Relaxed structures: In2Ga2P3As

In In2Ga2P3As, one Ga atom in 8 was replaced by Al or Sn. All runs used one cell of 32 atoms, in which the atoms and the lattice relaxed.

In2Ga2P3As (Fmm2), relaxed in r2SCAN+D3(BJ)-ATM:
{"group": "Fmm2", "cell": {"a": 8.034, "b": 8.065, "c": 11.488}, "sites": [["As", "4a", 0, 0, 0.8855], ["Ga", "8c", 0, 0.2441, 0.5018], ["In", "8d", 0.2446, 0, 0.2478], ["P", "4a", 0, 0, 0.386], ["P", "8b", 0.25, 0.25, 0.1146]]}

In2Ga2P3As (Fmm2), relaxed in PBE0:
{"group": "Fmm2", "cell": {"a": 8.067, "b": 8.091, "c": 11.527}, "sites": [["As", "4a", 0, 0, 0.115], ["Ga", "8c", 0, 0.244, 0.4981], ["In", "8d", 0.2446, 0, 0.7522], ["P", "4a", 0, 0, 0.6147], ["P", "8b", 0.25, 0.25, 0.3849]]}

Al substituting for Ga in In2Ga2P3As (Fmm2), 1 in 8, relaxed in r2SCAN:
32
Lattice="0 8.0979 -0.0002 8.0673 -4.0491 5.7617 8.0673 -4.0488 -5.7615" pbc="T T T"
As 8.067 -4.049 -4.442
P 8.067 0 -4.447
In 10.126 -4.048 -2.855
In 6.092 -0.002 -2.857
In 10.039 0 -2.855
In 6.006 4.05 -2.855
P 14.118 -6.073 -1.321
P 6.048 -2.024 -1.321
P 10.082 -2.024 -1.318
P 14.12 -2.024 -1.318
P 2.018 2.024 -1.323
P 6.05 2.024 -1.323
P 10.084 2.025 -1.321
P 2.019 6.073 -1.321
Ga 8.063 -2.073 -0.022
Ga 4.034 -1.976 -0.019
Al 12.101 -1.977 -0.024
Ga 4.034 1.976 -0.021
Ga 12.101 1.977 -0.018
Ga 8.066 2.072 -0.022
P 8.067 -4.049 1.314
As 12.101 -4.047 1.314
P 4.034 0.001 1.316
As 8.067 0 1.32
P 12.101 -0.002 1.312
As 4.034 4.049 1.321
In 10.043 -4.051 2.905
In 6.009 0.001 2.907
In 10.128 0.001 2.906
In 6.096 4.049 2.906
Ga 8.068 -1.977 5.74
Ga 8.071 1.976 5.74

Al substituting for Ga in In2Ga2P3As (Fmm2), 1 in 8, relaxed in PBEsol:
32
Lattice="0 8.0769 -0.0002 8.0435 -4.0385 5.7349 8.0435 -4.0383 -5.7348" pbc="T T T"
As 8.044 -4.039 -4.421
P 8.043 0 -4.425
In 10.098 -4.038 -2.84
In 6.076 -0.002 -2.842
In 10.008 0.001 -2.841
In 5.988 4.039 -2.841
P 14.076 -6.057 -1.316
P 6.03 -2.019 -1.316
P 10.049 -2.018 -1.314
P 14.082 -2.018 -1.314
P 2.012 2.018 -1.318
P 6.032 2.018 -1.318
P 10.054 2.02 -1.316
P 2.013 6.058 -1.316
Ga 8.038 -2.069 -0.022
Ga 4.022 -1.969 -0.02
Al 12.065 -1.969 -0.026
Ga 4.022 1.969 -0.022
Ga 12.065 1.97 -0.019
Ga 8.042 2.069 -0.023
P 8.044 -4.039 1.31
As 12.065 -4.038 1.309
P 4.022 0.001 1.312
As 8.043 0 1.314
P 12.065 0.001 1.309
As 4.022 4.038 1.315
In 10.011 -4.04 2.893
In 5.989 0.001 2.895
In 10.099 0 2.894
In 6.079 4.039 2.894
Ga 8.045 -1.97 5.712
Ga 8.049 1.969 5.713

Al substituting for Ga in In2Ga2P3As (Fmm2), 1 in 8, relaxed in r2SCAN+D3(BJ)-ATM:
32
Lattice="0 8.0682 -0.0002 8.0371 -4.0343 5.7415 8.0371 -4.034 -5.7413" pbc="T T T"
As 8.037 -4.034 -4.427
P 8.037 0 -4.433
In 10.088 -4.033 -2.844
In 6.069 -0.002 -2.847
In 10.001 0 -2.845
In 5.984 4.035 -2.845
P 14.065 -6.051 -1.315
P 6.026 -2.017 -1.316
P 10.044 -2.016 -1.313
P 14.068 -2.016 -1.313
P 2.01 2.016 -1.317
P 6.027 2.016 -1.317
P 10.046 2.018 -1.315
P 2.011 6.051 -1.316
Ga 8.033 -2.065 -0.022
Ga 4.019 -1.969 -0.019
Al 12.056 -1.97 -0.024
Ga 4.019 1.969 -0.021
Ga 12.056 1.97 -0.018
Ga 8.036 2.064 -0.022
P 8.037 -4.034 1.309
As 12.056 -4.032 1.309
P 4.019 0.001 1.311
As 8.037 0 1.314
P 12.056 -0.001 1.307
As 4.019 4.034 1.316
In 10.005 -4.036 2.895
In 5.986 0.001 2.897
In 10.091 0.001 2.896
In 6.073 4.034 2.896
Ga 8.038 -1.97 5.72
Ga 8.042 1.969 5.72

Al substituting for Ga in In2Ga2P3As (Fmm2), 1 in 8, relaxed in HSE06:
32
Lattice="0 8.1016 -0.0003 8.0768 -4.051 5.7648 8.0768 -4.0506 -5.7645" pbc="T T T"
As 8.078 -4.051 -4.439
P 8.077 0 -4.443
In 10.139 -4.049 -2.855
In 6.099 -0.001 -2.859
In 10.052 0 -2.855
In 6.013 4.05 -2.858
P 14.135 -6.076 -1.326
P 6.056 -2.025 -1.328
P 10.097 -2.024 -1.322
P 14.134 -2.024 -1.322
P 2.02 2.025 -1.328
P 6.057 2.025 -1.328
P 10.096 2.026 -1.326
P 2.021 6.076 -1.329
Ga 8.073 -2.074 -0.022
Ga 4.038 -1.977 -0.021
Al 12.115 -1.976 -0.025
Ga 4.038 1.977 -0.022
Ga 12.115 1.977 -0.019
Ga 8.075 2.074 -0.022
P 8.076 -4.051 1.322
As 12.115 -4.046 1.318
P 4.038 0 1.323
As 8.076 0 1.326
P 12.115 -0.004 1.317
As 4.038 4.051 1.326
In 10.055 -4.052 2.906
In 6.014 0.001 2.91
In 10.141 -0.001 2.907
In 6.102 4.05 2.909
Ga 8.078 -1.977 5.743
Ga 8.081 1.977 5.743

Al substituting for Ga in In2Ga2P3As (Fmm2), 1 in 8, relaxed in PBE0:
32
Lattice="0 8.0924 -0.0003 8.0689 -4.0464 5.7605 8.0689 -4.046 -5.7602" pbc="T T T"
As 8.07 -4.046 -4.435
P 8.069 0 -4.439
In 10.129 -4.045 -2.853
In 6.093 -0.001 -2.857
In 10.042 0 -2.854
In 6.007 4.046 -2.856
P 14.121 -6.069 -1.325
P 6.05 -2.023 -1.327
P 10.086 -2.022 -1.321
P 14.121 -2.022 -1.321
P 2.018 2.022 -1.327
P 6.051 2.022 -1.327
P 10.086 2.023 -1.325
P 2.019 6.069 -1.327
Ga 8.065 -2.072 -0.022
Ga 4.034 -1.975 -0.021
Al 12.103 -1.974 -0.026
Ga 4.034 1.975 -0.022
Ga 12.103 1.975 -0.019
Ga 8.068 2.071 -0.022
P 8.068 -4.047 1.321
As 12.103 -4.042 1.318
P 4.034 0 1.322
As 8.068 0 1.325
P 12.103 -0.004 1.317
As 4.034 4.046 1.325
In 10.045 -4.047 2.904
In 6.009 0.001 2.907
In 10.13 0 2.905
In 6.096 4.046 2.907
Ga 8.07 -1.975 5.738
Ga 8.073 1.974 5.738

Sn substituting for Ga in In2Ga2P3As (Fmm2), 1 in 8, relaxed in r2SCAN:
32
Lattice="0 8.1891 0.0014 8.1379 -4.0935 5.7818 8.1379 -4.0956 -5.7833" pbc="T T T"
P 8.115 0 -4.475
As 8.113 4.091 -4.473
In 10.199 -4.123 -2.91
In 10.115 0.026 -2.906
In 6.183 -0.017 -2.821
In 6.09 4.122 -2.824
P 10.051 -2.052 -1.426
P 14.244 -6.142 -1.344
P 6.104 -2.043 -1.286
P 10.17 2.047 -1.343
P 2.033 2.052 -1.326
P 6.105 2.052 -1.326
P 2.033 6.146 -1.284
Ga 12.207 1.996 -0.057
Ga 8.12 -2.099 -0.014
Ga 4.069 -1.995 -0.016
Sn 12.207 -2.013 0.018
Ga 4.069 2 -0.024
Ga 8.143 2.096 -0.024
Ga 0.018 6.09 -0.012
P 8.161 -4.093 1.307
P 4.069 0.004 1.314
As 8.163 -0.003 1.309
As 4.069 4.094 1.319
As 12.207 -4.253 1.428
P 12.207 0.149 1.411
In 6.077 -0.027 2.874
In 6.161 4.121 2.878
In 10.093 -4.11 2.961
In 10.185 0.029 2.958
P 6.225 2.044 4.357
Ga 8.133 -1.997 5.758

Sn substituting for Ga in In2Ga2P3As (Fmm2), 1 in 8, relaxed in PBEsol:
32
Lattice="0 8.1646 0.0013 8.1075 -4.0813 5.7572 8.1075 -4.0833 -5.7586" pbc="T T T"
P 8.086 -0.001 -4.453
As 8.084 4.08 -4.454
In 10.165 -4.111 -2.896
In 10.078 0.027 -2.891
In 6.164 -0.013 -2.806
In 6.068 4.108 -2.811
P 10.016 -2.046 -1.421
P 14.193 -6.123 -1.34
P 6.082 -2.037 -1.284
P 2.026 2.047 -1.321
P 6.082 2.047 -1.321
P 10.129 2.041 -1.338
P 2.026 6.128 -1.283
Ga 12.161 1.987 -0.065
Ga 8.09 -2.095 -0.01
Ga 4.054 -1.987 -0.017
Sn 12.161 -2.009 0.017
Ga 4.054 1.992 -0.025
Ga 8.111 2.092 -0.023
Ga 0.018 6.07 -0.009
P 8.129 -4.082 1.304
P 4.054 0.004 1.308
As 8.131 -0.002 1.303
As 4.054 4.082 1.31
As 12.161 -4.24 1.424
P 12.161 0.143 1.405
In 6.05 -0.028 2.863
In 10.147 0.026 2.946
In 6.136 4.11 2.867
In 10.051 -4.095 2.951
P 6.199 2.038 4.337
Ga 8.104 -1.989 5.734

Sn substituting for Ga in In2Ga2P3As (Fmm2), 1 in 8, relaxed in r2SCAN+D3(BJ)-ATM:
32
Lattice="0 8.1592 0.0023 8.1077 -4.0779 5.7592 8.1077 -4.0813 -5.7615" pbc="T T T"
P 8.085 -0.001 -4.458
As 8.083 4.075 -4.456
In 10.161 -4.108 -2.899
In 10.077 0.025 -2.894
In 6.16 -0.017 -2.81
In 6.068 4.108 -2.812
P 10.013 -2.045 -1.421
P 14.191 -6.12 -1.339
P 6.082 -2.036 -1.28
P 2.026 2.044 -1.321
P 6.082 2.044 -1.321
P 10.132 2.039 -1.337
P 2.026 6.123 -1.277
Ga 12.162 1.989 -0.059
Ga 8.09 -2.091 -0.013
Ga 4.054 -1.988 -0.016
Sn 12.162 -2.006 0.019
Ga 4.054 1.993 -0.024
Ga 8.112 2.088 -0.023
Ga 0.018 6.068 -0.011
P 8.131 -4.079 1.301
P 4.054 0.004 1.308
As 8.133 -0.003 1.303
As 4.054 4.078 1.313
As 12.162 -4.239 1.422
P 12.162 0.15 1.406
In 10.055 -4.095 2.949
In 6.054 -0.027 2.862
In 10.147 0.03 2.947
In 6.138 4.107 2.867
P 6.203 2.037 4.341
Ga 8.103 -1.989 5.736
